Relaxed structures: Zr7TiN8

In Zr7TiN8, one Zr atom in 14 (site 2 of 3) was replaced by Nb or Hf. All runs used one cell of 32 atoms, in which the atoms and the lattice relaxed.

Zr7TiN8 (P4/mmm), relaxed in r2SCAN+rVV10:
{"group": "P4/mmm", "cell": {"a": 6.421, "c": 4.545}, "sites": [["N", "1b", 0, 0, 0.5], ["N", "1d", 0.5, 0.5, 0.5], ["N", "2e", 0, 0.5, 0.5], ["N", "4j", 0.2451, 0.2451, 0], ["Ti", "1a", 0, 0, 0], ["Zr", "1c", 0.5, 0.5, 0], ["Zr", "2f", 0, 0.5, 0], ["Zr", "4k", 0.247, 0.247, 0.5]]}

Zr7TiN8 (P4/mmm), relaxed in HSE06:
{"group": "P4/mmm", "cell": {"a": 6.399, "c": 4.53}, "sites": [["N", "1b", 0, 0, 0.5], ["N", "1d", 0.5, 0.5, 0.5], ["N", "2e", 0, 0.5, 0.5], ["N", "4j", 0.2452, 0.2452, 0], ["Ti", "1a", 0, 0, 0], ["Zr", "1c", 0.5, 0.5, 0], ["Zr", "2f", 0, 0.5, 0], ["Zr", "4k", 0.2467, 0.2467, 0.5]]}

Zr7TiN8 (P4/mmm), relaxed in HISS:
{"group": "P4/mmm", "cell": {"a": 6.388, "c": 4.523}, "sites": [["N", "1b", 0, 0, 0.5], ["N", "1d", 0.5, 0.5, 0.5], ["N", "2e", 0, 0.5, 0.5], ["N", "4j", 0.2456, 0.2456, 0], ["Ti", "1a", 0, 0, 0], ["Zr", "1c", 0.5, 0.5, 0], ["Zr", "2f", 0, 0.5, 0], ["Zr", "4k", 0.2464, 0.2464, 0.5]]}

Nb substituting for Zr (site 2 of 3) in Zr7TiN8 (P4/mmm), 1 in 14, relaxed in r2SCAN:
{"group": "Fmmm", "cell": {"a": 9.088, "b": 12.822, "c": 12.847}, "sites": [["N", "8d", 0.25, 0, 0.25], ["N", "8e", 0.25, 0.25, 0], ["N", "8f", 0.25, 0.25, 0.25], ["N", "8g", 0.2484, 0, 0], ["N", "16m", 0, 0.1225, 0.3716], ["N", "16m", 0, 0.123, 0.1269], ["Nb", "4b", 0, 0, 0.5], ["Ti", "8i", 0, 0, 0.2521], ["Zr", "4a", 0, 0, 0], ["Zr", "8c", 0, 0.25, 0.25], ["Zr", "8h", 0, 0.2475, 0.5], ["Zr", "32p", 0.2481, 0.1227, 0.3742]]}

Nb substituting for Zr (site 2 of 3) in Zr7TiN8 (P4/mmm), 1 in 14, relaxed in PBEsol:
{"group": "Fmmm", "cell": {"a": 9.021, "b": 12.73, "c": 12.748}, "sites": [["N", "8d", 0.25, 0, 0.25], ["N", "8e", 0.25, 0.25, 0], ["N", "8f", 0.25, 0.25, 0.25], ["N", "8g", 0.2499, 0, 0], ["N", "16m", 0, 0.1217, 0.3722], ["N", "16m", 0, 0.1226, 0.1274], ["Nb", "4b", 0, 0, 0.5], ["Ti", "8i", 0, 0, 0.2515], ["Zr", "4a", 0, 0, 0], ["Zr", "8c", 0, 0.25, 0.25], ["Zr", "8h", 0, 0.2481, 0.5], ["Zr", "32p", 0.2485, 0.1231, 0.3743]]}

Nb substituting for Zr (site 2 of 3) in Zr7TiN8 (P4/mmm), 1 in 14, relaxed in r2SCAN+rVV10:
{"group": "Fmmm", "cell": {"a": 9.07, "b": 12.798, "c": 12.82}, "sites": [["N", "8d", 0.25, 0, 0.25], ["N", "8e", 0.25, 0.25, 0], ["N", "8f", 0.25, 0.25, 0.25], ["N", "8g", 0.2485, 0, 0], ["N", "16m", 0, 0.1224, 0.3716], ["N", "16m", 0, 0.1228, 0.1271], ["Nb", "4b", 0, 0, 0.5], ["Ti", "8i", 0, 0, 0.2518], ["Zr", "4a", 0, 0, 0], ["Zr", "8c", 0, 0.25, 0.25], ["Zr", "8h", 0, 0.2476, 0.5], ["Zr", "32p", 0.2482, 0.1228, 0.3742]]}

Nb substituting for Zr (site 2 of 3) in Zr7TiN8 (P4/mmm), 1 in 14, relaxed in HSE06:
{"group": "Fmmm", "cell": {"a": 9.04, "b": 12.751, "c": 12.777}, "sites": [["N", "8d", 0.25, 0, 0.25], ["N", "8e", 0.25, 0.25, 0], ["N", "8f", 0.25, 0.25, 0.25], ["N", "8g", 0.2476, 0, 0], ["N", "16m", 0, 0.1228, 0.3712], ["N", "16m", 0, 0.1229, 0.1269], ["Nb", "4b", 0, 0, 0.5], ["Ti", "8i", 0, 0, 0.2529], ["Zr", "4a", 0, 0, 0], ["Zr", "8c", 0, 0.25, 0.25], ["Zr", "8h", 0, 0.2469, 0.5], ["Zr", "32p", 0.248, 0.1226, 0.3742]]}

Nb substituting for Zr (site 2 of 3) in Zr7TiN8 (P4/mmm), 1 in 14, relaxed in HISS:
{"group": "Fmmm", "cell": {"a": 9.024, "b": 12.727, "c": 12.758}, "sites": [["N", "8d", 0.25, 0, 0.25], ["N", "8e", 0.25, 0.25, 0], ["N", "8f", 0.25, 0.25, 0.25], ["N", "8g", 0.2465, 0, 0], ["N", "16m", 0, 0.123, 0.1267], ["N", "16m", 0, 0.1233, 0.3708], ["Nb", "4b", 0, 0, 0.5], ["Ti", "8i", 0, 0, 0.2529], ["Zr", "4a", 0, 0, 0], ["Zr", "8c", 0, 0.25, 0.25], ["Zr", "8h", 0, 0.2466, 0.5], ["Zr", "32p", 0.2477, 0.1223, 0.3741]]}

Hf substituting for Zr (site 2 of 3) in Zr7TiN8 (P4/mmm), 1 in 14, relaxed in r2SCAN:
{"group": "Fmmm", "cell": {"a": 9.101, "b": 12.853, "c": 12.861}, "sites": [["Hf", "4b", 0, 0, 0.5], ["N", "8d", 0.25, 0, 0.25], ["N", "8e", 0.25, 0.25, 0], ["N", "8f", 0.25, 0.25, 0.25], ["N", "8g", 0.2461, 0, 0.5], ["N", "16m", 0, 0.1253, 0.3789], ["N", "16m", 0, 0.1277, 0.1224], ["Ti", "8h", 0, 0.248, 0], ["Zr", "4a", 0, 0, 0], ["Zr", "8c", 0, 0.25, 0.25], ["Zr", "8i", 0, 0, 0.2485], ["Zr", "32p", 0.2494, 0.1268, 0.1238]]}

Hf substituting for Zr (site 2 of 3) in Zr7TiN8 (P4/mmm), 1 in 14, relaxed in PBEsol:
{"group": "Fmmm", "cell": {"a": 9.037, "b": 12.759, "c": 12.767}, "sites": [["Hf", "4b", 0, 0, 0.5], ["N", "8d", 0.25, 0, 0.25], ["N", "8e", 0.25, 0.25, 0], ["N", "8f", 0.25, 0.25, 0.25], ["N", "8g", 0.2469, 0, 0.5], ["N", "16m", 0, 0.126, 0.3789], ["N", "16m", 0, 0.1279, 0.1222], ["Ti", "8h", 0, 0.2486, 0], ["Zr", "4a", 0, 0, 0], ["Zr", "8c", 0, 0.25, 0.25], ["Zr", "8i", 0, 0, 0.2489], ["Zr", "32p", 0.2495, 0.1266, 0.1239]]}

Hf substituting for Zr (site 2 of 3) in Zr7TiN8 (P4/mmm), 1 in 14, relaxed in r2SCAN+rVV10:
{"group": "Fmmm", "cell": {"a": 9.083, "b": 12.827, "c": 12.836}, "sites": [["Hf", "4b", 0, 0, 0.5], ["N", "8d", 0.25, 0, 0.25], ["N", "8e", 0.25, 0.25, 0], ["N", "8f", 0.25, 0.25, 0.25], ["N", "8g", 0.2462, 0, 0.5], ["N", "16m", 0, 0.1255, 0.379], ["N", "16m", 0, 0.1277, 0.1223], ["Ti", "8h", 0, 0.2484, 0], ["Zr", "4a", 0, 0, 0], ["Zr", "8c", 0, 0.25, 0.25], ["Zr", "8i", 0, 0, 0.2487], ["Zr", "32p", 0.2494, 0.1268, 0.1238]]}

Hf substituting for Zr (site 2 of 3) in Zr7TiN8 (P4/mmm), 1 in 14, relaxed in HSE06:
{"group": "Fmmm", "cell": {"a": 9.056, "b": 12.788, "c": 12.795}, "sites": [["Hf", "4b", 0, 0, 0.5], ["N", "8d", 0.25, 0, 0.25], ["N", "8e", 0.25, 0.25, 0], ["N", "8f", 0.25, 0.25, 0.25], ["N", "8g", 0.2465, 0, 0.5], ["N", "16m", 0, 0.1256, 0.3787], ["N", "16m", 0, 0.1278, 0.1224], ["Ti", "8h", 0, 0.2471, 0], ["Zr", "4a", 0, 0, 0], ["Zr", "8c", 0, 0.25, 0.25], ["Zr", "8i", 0, 0, 0.2479], ["Zr", "32p", 0.2492, 0.127, 0.1238]]}

Hf substituting for Zr (site 2 of 3) in Zr7TiN8 (P4/mmm), 1 in 14, relaxed in HISS:
{"group": "Fmmm", "cell": {"a": 9.039, "b": 12.765, "c": 12.775}, "sites": [["Hf", "4b", 0, 0, 0.5], ["N", "8d", 0.25, 0, 0.25], ["N", "8e", 0.25, 0.25, 0], ["N", "8f", 0.25, 0.25, 0.25], ["N", "8g", 0.2463, 0, 0.5], ["N", "16m", 0, 0.1253, 0.3786], ["N", "16m", 0, 0.1276, 0.1226], ["Ti", "8h", 0, 0.247, 0], ["Zr", "4a", 0, 0, 0], ["Zr", "8c", 0, 0.25, 0.25], ["Zr", "8i", 0, 0, 0.248], ["Zr", "32p", 0.2491, 0.1271, 0.1237]]}
